Relaxed structures from a DFT study of Si on Ti's site in TiO2 (I41/amd)

They can include metastable forms and reference structures, such as a clean host or a free molecule. Learned potentials proposed many of the starting structures, and made any amorphous part.

A periodic cell (O48SiTi23, charge +3, net moment 1 μB), relaxed in DD-RSH-CAM:
72
Lattice="0 0 9.58 -7.5551 7.5551 0 -9.4438 -1.8888 4.79" pbc="T T T"
Ti -3.72 2.842 1.202
Ti -7.541 6.28 1.301
O -5.64 2.779 1.643
O -9.392 6.685 1.63
O -3.737 2.811 3.149
O -7.553 2.767 3.2
O -7.552 6.528 3.211
O -11.315 6.621 3.165
Ti -5.635 -0.959 3.599
Ti -5.661 2.814 3.594
Ti -9.454 3.043 3.562
Ti -9.441 6.703 3.593
O -9.449 0.791 3.784
O -5.68 0.926 4.031
O -1.868 0.964 4.019
O -13.195 4.722 4.034
O -5.641 4.682 4.025
O -9.435 4.755 4.033
O -9.462 0.202 4.93
O -5.733 -0.941 5.567
O -13.231 2.824 5.579
O -9.439 2.779 5.556
O -5.7 2.812 5.574
O -9.515 6.608 5.571
Ti -5.756 0.937 5.978
Ti -2.017 0.968 5.974
Ti -13.226 4.723 5.992
Ti -5.637 4.675 6.001
Ti -9.474 4.81 6.052
O -3.834 0.957 6.397
Si -9.46 1.367 6.373
O -15.145 4.736 6.415
O -11.337 4.724 6.431
O -11.179 1.049 6.466
O -7.729 1.009 6.459
O -7.556 4.726 6.458
O -5.71 0.918 7.934
O -1.898 0.915 7.907
O -13.23 4.715 7.95
O -9.449 1.12 8.008
O -9.444 4.707 7.97
O -5.669 4.714 7.978
Ti -7.52 0.892 8.423
Ti -3.794 0.951 8.384
Ti -7.531 4.6 8.366
Ti -15.092 4.675 8.393
Ti -11.362 4.739 8.409
Ti -11.384 0.998 8.451
O -7.563 -0.974 8.799
O -7.504 2.804 8.847
O -3.757 2.825 8.817
O -11.346 6.621 8.818
O -11.38 2.858 8.862
O -7.56 6.601 8.964
O -3.717 0.961 10.345
O -15.044 4.674 10.343
O -11.32 0.945 10.386
O -7.59 0.883 10.374
O -7.555 4.595 10.431
O -11.3 4.743 10.378
Ti -7.449 -1.035 10.742
Ti -7.516 2.684 10.843
Ti -11.334 2.867 10.808
Ti -11.29 6.63 10.777
O -9.447 -1.156 11.093
O -5.636 -0.935 11.198
O -13.209 2.814 11.24
O -9.438 2.84 11.247
O -7.565 -1.008 12.704
O -11.311 2.825 12.79
Ti -9.432 -1.241 12.864
Ti -13.219 2.832 13.195

A periodic cell (O48SiTi23, charge +2), relaxed in DD-RSH-CAM:
72
Lattice="0 0 9.58 -7.5551 7.5551 0 -9.4438 -1.8888 4.79" pbc="T T T"
Ti -3.699 2.84 1.195
Ti -7.549 6.3 1.278
O -5.639 2.785 1.633
O -9.4 6.657 1.636
O -7.539 2.807 3.182
O -3.747 2.801 3.154
O -7.556 6.532 3.211
O -11.317 6.597 3.166
Ti -5.646 -0.96 3.595
Ti -5.664 2.818 3.586
Ti -9.457 2.927 3.57
Ti -9.444 6.654 3.603
O -9.45 0.834 3.758
O -5.682 0.927 4.026
O -1.879 0.938 4.017
O -13.199 4.719 4.034
O -9.436 4.694 4.049
O -5.634 4.692 4.023
O -9.461 0.127 5.006
O -5.724 -0.943 5.566
O -9.442 2.739 5.566
O -13.245 2.827 5.569
O -5.687 2.82 5.565
O -9.487 6.587 5.567
Ti -5.752 0.942 5.977
Ti -1.992 0.955 5.977
Ti -13.228 4.722 5.99
Ti -5.642 4.679 5.992
Ti -9.47 4.77 6.024
Si -9.459 1.272 6.294
O -3.824 0.953 6.394
O -15.142 4.74 6.419
O -11.333 4.71 6.423
O -7.663 1.047 6.462
O -11.237 1.078 6.466
O -7.559 4.712 6.451
O -5.694 0.913 7.942
O -1.917 0.872 7.905
O -9.449 1.005 7.931
O -13.225 4.707 7.949
O -9.441 4.718 7.968
O -5.678 4.728 7.973
Ti -7.508 0.901 8.399
Ti -3.774 0.941 8.379
Ti -11.385 0.973 8.429
Ti -7.543 4.631 8.364
Ti -15.098 4.689 8.388
Ti -11.351 4.726 8.403
O -7.556 -0.971 8.795
O -11.348 2.841 8.848
O -7.531 2.817 8.832
O -3.753 2.825 8.812
O -11.351 6.607 8.82
O -7.558 6.667 8.992
O -3.711 0.952 10.344
O -15.076 4.686 10.343
O -11.338 0.934 10.373
O -7.565 0.895 10.361
O -7.563 4.608 10.413
O -11.3 4.725 10.369
Ti -7.478 -1.023 10.754
Ti -7.507 2.692 10.831
Ti -11.333 2.848 10.802
Ti -11.299 6.621 10.775
O -9.444 -1.045 11.135
O -5.634 -0.936 11.191
O -13.22 2.816 11.225
O -9.44 2.791 11.247
O -7.538 -1.033 12.699
O -11.333 2.851 12.769
Ti -9.43 -1.087 12.948
Ti -13.221 2.834 13.188

A periodic cell (O48SiTi23), relaxed in DD-RSH-CAM:
72
Lattice="0 0 9.58 -7.5551 7.5551 0 -9.4438 -1.8888 4.79" pbc="T T T"
Ti -3.675 2.823 1.163
Ti -7.563 6.712 1.232
O -5.659 2.839 1.621
O -9.446 6.626 1.64
O -3.708 2.829 3.105
O -7.542 2.808 3.173
O -11.326 6.583 3.169
O -7.563 6.583 3.189
Ti -5.661 -0.946 3.587
Ti -9.447 2.809 3.619
Ti -5.66 2.835 3.553
Ti -9.444 6.605 3.633
O -1.87 0.932 4.012
O -5.637 0.951 3.997
O -13.217 4.722 4.016
O -5.641 4.714 4.016
O -9.441 4.652 4.079
O -9.441 0.944 4.216
O -5.684 -0.945 5.546
O -13.21 2.833 5.547
O -5.682 2.836 5.546
O -9.446 6.603 5.563
O -9.448 -0.86 5.67
O -9.443 2.747 5.67
Si -9.443 0.943 5.987
Ti -1.915 0.917 5.988
Ti -5.768 0.952 5.953
Ti -9.435 4.617 6.022
Ti -13.22 4.721 5.987
Ti -5.675 4.712 5.988
O -11.247 0.945 6.305
O -7.64 0.946 6.306
O -3.785 0.946 6.411
O -15.11 4.738 6.429
O -11.333 4.712 6.428
O -7.554 4.715 6.43
O -9.444 0.941 7.759
O -5.734 0.943 7.895
O -1.902 0.961 7.963
O -13.221 4.717 7.961
O -9.437 4.74 7.979
O -5.672 4.74 7.959
Ti -3.783 0.942 8.344
Ti -11.308 0.947 8.354
Ti -7.578 0.942 8.355
Ti -15.108 4.718 8.388
Ti -11.337 4.726 8.389
Ti -7.555 4.728 8.42
O -7.582 -0.941 8.803
O -11.297 2.828 8.803
O -7.567 2.846 8.802
O -3.798 2.826 8.787
O -11.35 6.617 8.805
O -7.552 6.679 8.869
O -11.311 0.939 10.306
O -7.587 0.95 10.305
O -3.77 0.943 10.336
O -15.124 4.728 10.351
O -11.327 4.718 10.35
O -7.56 4.729 10.353
Ti -7.565 -0.934 10.778
Ti -11.32 2.819 10.777
Ti -7.528 2.859 10.778
Ti -11.322 6.619 10.778
O -5.673 -0.931 11.204
O -13.216 2.827 11.204
O -9.439 2.814 11.249
O -9.449 -0.915 11.251
O -7.559 -0.916 12.753
O -11.329 2.796 12.752
Ti -9.44 -0.921 13.201
Ti -13.227 2.835 13.167

A periodic cell (O48SiTi23, charge +1, net moment 1 μB), relaxed in DD-RSH-CAM:
72
Lattice="0 0 9.58 -7.5551 7.5551 0 -9.4438 -1.8888 4.79" pbc="T T T"
Ti -3.679 2.824 1.161
Ti -7.559 6.479 1.257
O -5.652 2.827 1.62
O -9.427 6.659 1.624
O -3.7 2.828 3.097
O -7.538 2.791 3.172
O -7.562 6.508 3.201
O -11.317 6.587 3.157
Ti -5.649 -0.95 3.583
Ti -9.449 2.807 3.616
Ti -5.652 2.834 3.554
Ti -9.442 6.612 3.63
O -5.628 0.949 3.995
O -1.848 0.935 4.008
O -13.209 4.722 4.013
O -5.622 4.711 4.016
O -9.45 4.65 4.071
O -9.447 0.909 4.238
O -5.687 -0.944 5.542
O -13.211 2.832 5.548
O -5.695 2.831 5.548
O -9.456 6.605 5.557
O -9.443 2.767 5.661
O -9.446 -0.806 5.874
Ti -5.77 0.945 5.944
Ti -1.948 0.932 5.976
Si -9.45 1.058 6.019
Ti -13.215 4.719 5.982
Ti -9.448 4.659 6.013
Ti -5.656 4.697 5.98
O -11.221 0.928 6.299
O -7.673 0.924 6.301
O -3.799 0.948 6.397
O -11.335 4.724 6.424
O -7.554 4.731 6.433
O -15.126 4.756 6.417
O -9.446 1.055 7.788
O -5.748 0.945 7.883
O -13.228 4.725 7.95
O -1.915 0.965 7.952
O -9.436 4.752 7.973
O -5.673 4.751 7.954
Ti -3.801 0.949 8.341
Ti -11.308 0.962 8.367
Ti -7.589 0.951 8.351
Ti -15.103 4.719 8.389
Ti -11.34 4.729 8.389
Ti -7.552 4.717 8.375
O -7.604 -0.938 8.799
O -11.321 2.841 8.81
O -3.806 2.827 8.783
O -7.55 2.857 8.806
O -11.361 6.621 8.801
O -7.555 6.713 8.911
O -11.315 0.941 10.308
O -7.58 0.943 10.307
O -3.771 0.946 10.329
O -15.114 4.727 10.345
O -11.309 4.726 10.353
O -7.563 4.706 10.371
Ti -7.529 -0.962 10.768
Ti -11.318 2.833 10.777
Ti -7.523 2.784 10.79
Ti -11.313 6.625 10.768
O -9.45 -0.922 11.244
O -5.666 -0.932 11.192
O -13.214 2.828 11.203
O -9.433 2.799 11.248
O -7.552 -0.921 12.744
O -11.324 2.792 12.751
Ti -9.444 -0.918 13.105
Ti -13.221 2.836 13.166
